Orthorhombic Co2Cu5Al from first principles

The starting structure is that of Cu (Fm-3m), with 1/8 of the Cu replaced by Al and 1/4 of the Cu replaced by Co in one ordered arrangement.

How was it computed?
r2SCAN: meta-GGA DFT (VASP), gave the structure
PBEsol: plane-wave DFT (GPAW), relaxed for itself
MACE-MPA-0: machine-learned potential, relaxed for itself

Computing times, on virtual CPUs of a shared Intel Xeon server
Method | k-points | One run
r2SCAN (VASP) | 15×11×4 | not given
r2SCAN (GPAW) | 15×11×4 | 20 min on 8 CPUs
PBEsol (GPAW) | 15×11×4 | 5.3 min on 8 CPUs
MACE-MPA-0 | n/a | under 1 s on 1 CPU
PBEsol+DMFT (w2dynamics) | 14×10×4 | not given
One run is the wall time to compute the 8-atom cell from scratch, at fixed geometry with those k-points, plus any analysis of its bands, orbitals and charges, which differs between methods. DMFT's k-points and times are for primitive cells, which can have fewer atoms, and one run covers its bands and all the iterations of its loop.

r2SCAN tends to overstate a metal's moments. Bulk Co2Cu5Al was computed with parallel spins. At its relaxed geometry under PBEsol, one antiparallel start ends about 115 meV per magnetic atom higher, and no other order was tried. That test may not hold for r2SCAN, which finds much larger moments.

Where are the atoms?
data_Co2Cu5Al
_symmetry_space_group_name_H-M 'Pmm2'
_symmetry_Int_Tables_number 25
_cell_length_a 2.601
_cell_length_b 3.517
_cell_length_c 10.249
_cell_angle_alpha 90
_cell_angle_beta 90
_cell_angle_gamma 90
loop_
_atom_site_label
_atom_site_fract_x
_atom_site_fract_y
_atom_site_fract_z
Al1 0.5 0.5 0.3783
Co1 0 0 0.5017
Co2 0.5 0.5 0.1217
Cu1 0 0 0.9982
Cu2 0.5 0.5 0.875
Cu3 0 0 0.7498
Cu4 0.5 0.5 0.6287
Cu5 0 0 0.2467

What does the calculation predict?
Property | Method and value
Formation energy (eV/atom) | r2SCAN gives 0.002, PBEsol gives 0.010, MACE-MPA-0 gives −0.001
Spin moment per atom (μB) | r2SCAN gives 0.39, PBEsol gives 0.24
Volume per atom (Å³) | r2SCAN gives 11.72, PBEsol gives 11.40, MACE-MPA-0 gives 11.79
Bulk modulus (GPa) | MACE-MPA-0 gives 138

It has no band gap in r2SCAN, and the states at the Fermi level are mainly Co d and Cu d. The force field EAM disagrees on the bulk modulus, giving 99 GPa. Dynamical mean-field theory (PBEsol+DMFT in w2dynamics; U = 7.3 eV and J = 0.88 eV on Co d) describes the paramagnet at 600 K. Such results depend on U and J. The paramagnet is a metal whose quasiparticles are damped, so its mass enhancement is rough. It has a mass enhancement of 2.8 and unscreened d moments of up to 1.2 μB.

What is known of its stability?
At 0 K, MACE-MPA-0 finds a vibration that is very soft or unstable.